Relaxed structures: SiO2

In SiO2, one Si atom in 8 was replaced by Pd or Pt. All runs used one cell of 24 atoms, in which the atoms and the lattice relaxed.

Pd substituting for Si in SiO2 (P41212), 1 in 8, spin-polarized, relaxed in r2SCAN:
{"group": "C2", "cell": {"a": 16.118, "b": 7.593, "c": 6.348, "beta": 112.94}, "sites": [["O", "4c", 0.041, 0.5927, 0.358], ["O", "4c", 0.0792, 0.8389, 0.672], ["O", "4c", 0.0818, 0.0305, 0.0231], ["O", "4c", 0.0936, 0.3904, 0.087], ["O", "4c", 0.1538, 0.1507, 0.732], ["O", "4c", 0.1801, 0.6813, 0.2612], ["O", "4c", 0.1939, 0.4132, 0.5272], ["O", "4c", 0.2323, 0.8986, 0.0237], ["Pd", "2a", 0, 0.22, 0], ["Si", "2b", 0, 0.7173, 0.5], ["Si", "4c", 0.1259, 0.52, 0.3098], ["Si", "4c", 0.1358, 0.981, 0.8618], ["Si", "4c", 0.2332, 0.284, 0.7429]]}

Pd substituting for Si in SiO2 (P41212), 1 in 8, spin-polarized, relaxed in PBEsol:
{"group": "C2", "cell": {"a": 16.205, "b": 7.626, "c": 6.373, "beta": 113.03}, "sites": [["O", "4c", 0.0423, 0.5939, 0.3618], ["O", "4c", 0.078, 0.8406, 0.6766], ["O", "4c", 0.0821, 0.0329, 0.0291], ["O", "4c", 0.0918, 0.3922, 0.0831], ["O", "4c", 0.1535, 0.1509, 0.7346], ["O", "4c", 0.1805, 0.6789, 0.2616], ["O", "4c", 0.1935, 0.4084, 0.5235], ["O", "4c", 0.2319, 0.8996, 0.0266], ["Pd", "2a", 0, 0.2206, 0], ["Si", "2b", 0, 0.719, 0.5], ["Si", "4c", 0.1256, 0.5184, 0.3093], ["Si", "4c", 0.1352, 0.9825, 0.8662], ["Si", "4c", 0.2332, 0.2819, 0.7423]]}

Pd substituting for Si in SiO2 (P41212), 1 in 8, spin-polarized, relaxed in HSE06:
{"group": "C2", "cell": {"a": 16.288, "b": 7.604, "c": 6.532, "beta": 113.28}, "sites": [["O", "4c", 0.0434, 0.5982, 0.3695], ["O", "4c", 0.0761, 0.8442, 0.6752], ["O", "4c", 0.0801, 0.0398, 0.0159], ["O", "4c", 0.0931, 0.392, 0.106], ["O", "4c", 0.1577, 0.146, 0.7425], ["O", "4c", 0.1829, 0.6764, 0.2791], ["O", "4c", 0.1911, 0.4103, 0.5373], ["O", "4c", 0.2264, 0.8893, 0.0274], ["Pd", "2a", 0, 0.2259, 0], ["Si", "2b", 0, 0.7227, 0.5], ["Si", "4c", 0.1267, 0.5198, 0.3247], ["Si", "4c", 0.1342, 0.9809, 0.8648], ["Si", "4c", 0.2348, 0.2788, 0.7432]]}

Pt substituting for Si in SiO2 (P41212), 1 in 8, spin-polarized, relaxed in r2SCAN:
{"group": "C2", "cell": {"a": 16.149, "b": 7.643, "c": 6.267, "beta": 112.69}, "sites": [["O", "4c", 0.044, 0.5959, 0.3637], ["O", "4c", 0.0766, 0.8411, 0.6807], ["O", "4c", 0.0844, 0.0351, 0.0387], ["O", "4c", 0.0897, 0.3963, 0.0762], ["O", "4c", 0.1526, 0.1505, 0.737], ["O", "4c", 0.1823, 0.6765, 0.2612], ["O", "4c", 0.1925, 0.4052, 0.5201], ["O", "4c", 0.2323, 0.8984, 0.0249], ["Pt", "2a", 0, 0.2199, 0], ["Si", "2b", 0, 0.72, 0.5], ["Si", "4c", 0.1262, 0.5189, 0.3076], ["Si", "4c", 0.1356, 0.9813, 0.8691], ["Si", "4c", 0.2319, 0.2809, 0.7422]]}

Pt substituting for Si in SiO2 (P41212), 1 in 8, spin-polarized, relaxed in PBEsol:
{"group": "C2", "cell": {"a": 16.239, "b": 7.664, "c": 6.325, "beta": 112.86}, "sites": [["O", "4c", 0.0447, 0.5966, 0.3672], ["O", "4c", 0.0758, 0.8423, 0.6832], ["O", "4c", 0.0844, 0.0374, 0.0403], ["O", "4c", 0.0888, 0.3973, 0.0767], ["O", "4c", 0.1529, 0.1502, 0.7387], ["O", "4c", 0.1822, 0.6751, 0.2627], ["O", "4c", 0.1924, 0.4028, 0.5197], ["O", "4c", 0.2317, 0.898, 0.0269], ["Pt", "2a", 0, 0.2207, 0], ["Si", "2b", 0, 0.7212, 0.5], ["Si", "4c", 0.126, 0.5178, 0.3093], ["Si", "4c", 0.1352, 0.9823, 0.8714], ["Si", "4c", 0.2323, 0.2793, 0.742]]}

Pt substituting for Si in SiO2 (P41212), 1 in 8, spin-polarized, relaxed in HSE06:
{"group": "C2", "cell": {"a": 16.292, "b": 7.658, "c": 6.412, "beta": 112.89}, "sites": [["O", "4c", 0.0459, 0.6016, 0.3727], ["O", "4c", 0.0739, 0.8463, 0.6828], ["O", "4c", 0.0818, 0.0409, 0.0326], ["O", "4c", 0.0899, 0.3983, 0.0916], ["O", "4c", 0.1559, 0.1469, 0.7481], ["O", "4c", 0.1855, 0.6718, 0.2798], ["O", "4c", 0.1888, 0.4017, 0.5283], ["O", "4c", 0.2269, 0.8906, 0.0292], ["Pt", "2a", 0, 0.2262, 0], ["Si", "2b", 0, 0.7254, 0.5], ["Si", "4c", 0.1265, 0.5189, 0.32], ["Si", "4c", 0.1339, 0.9813, 0.8726], ["Si", "4c", 0.2329, 0.276, 0.7419]]}
